Relaxed structures: La2Ir2O7

In La2Ir2O7, one O atom in 28 (next to 4 La) was replaced by P or Cl. All runs used one cell of 44 atoms, in which the atoms and the lattice relaxed.

Cl substituting for O (next to 4 La) in La2Ir2O7 (Fd-3m), 1 in 28, relaxed in r2SCAN:
44
Lattice="5.2959 0.0389 5.2397 5.3474 0.0985 -5.291 0.1378 10.6119 -0.0597" pbc="T T T"
Ir 4.195 9.357 -4.069
La 6.547 5.828 -3.482
O 5.523 10.692 -3.236
O 4.942 7.82 -2.757
O 5.855 2.784 -2.713
O 2.877 10.194 -2.737
O 7.969 0.663 -2.617
O 8.225 4.788 -2.387
O 5.027 5.088 -1.939
La 6.497 9.171 -1.489
La 4.156 1.578 -1.422
Ir 1.591 9.408 -1.399
Ir 6.632 3.99 -1.253
Ir 3.96 6.688 -1.291
O 3.002 8.279 -0.716
O 7.964 2.663 -0.487
O 5.395 0.103 -0.149
O 2.261 0.174 -0.068
O 10.615 5.394 -0.076
O 5.373 7.548 -0.062
O 0.271 8.605 -0.067
O 8.712 10.719 -0.129
O 5.33 3.161 0.032
O 7.382 5.437 -0.045
O 3.118 5.403 0.054
O 8.073 8.081 0.318
O 2.659 2.753 0.51
La 9.026 4.145 1.047
La 6.827 1.28 1.235
Ir 6.674 6.76 1.248
Ir 1.351 1.39 1.291
Ir 4.02 4.036 1.341
La 4.139 9.814 1.286
Cl 2.789 7.739 1.988
O 5.342 5.44 2.125
O 7.975 2.765 2.526
O 5.971 8.146 2.545
O 4.845 2.672 2.573
O 7.909 5.92 2.629
O 5.394 0.131 3.105
La 6.587 4.018 3.835
Ir 4.026 1.375 3.936
La 4.433 6.991 4.046
O 5.326 2.237 5.221

Cl substituting for O (next to 4 La) in La2Ir2O7 (Fd-3m), 1 in 28, relaxed in PBEsol:
44
Lattice="5.2585 0.0329 5.2063 5.3099 0.0949 -5.2578 0.128 10.5492 -0.0621" pbc="T T T"
Ir 4.158 9.295 -4.042
La 6.508 5.764 -3.452
O 5.345 0.083 -3.157
O 4.899 7.763 -2.753
O 5.808 2.774 -2.713
O 2.852 10.132 -2.727
O 7.899 0.643 -2.602
O 8.183 4.748 -2.346
O 4.978 5.034 -1.923
La 6.428 9.11 -1.504
La 4.14 1.593 -1.412
Ir 1.569 9.359 -1.395
Ir 3.936 6.643 -1.284
Ir 6.586 3.961 -1.245
O 2.988 8.242 -0.697
O 7.901 2.621 -0.486
O 5.351 0.099 -0.158
O 2.247 0.19 -0.088
O 10.542 5.355 -0.079
O 5.326 7.508 -0.054
O 8.634 10.634 -0.143
O 5.292 3.141 0.043
O 7.333 5.41 -0.046
O 0.285 8.56 -0.045
O 3.093 5.381 0.066
O 7.998 8.031 0.329
O 2.639 2.743 0.496
La 8.954 4.109 1.018
La 6.777 1.249 1.233
Ir 6.621 6.721 1.248
La 4.071 9.741 1.245
Ir 1.34 1.384 1.273
Ir 3.988 4.016 1.337
Cl 2.778 7.664 1.994
O 5.296 5.412 2.12
O 7.915 2.74 2.501
O 5.917 8.094 2.534
O 4.814 2.648 2.553
O 7.858 5.871 2.609
O 5.343 0.115 3.069
La 6.533 3.996 3.795
Ir 3.992 1.352 3.901
La 4.397 6.971 4.053
O 5.292 2.222 5.171
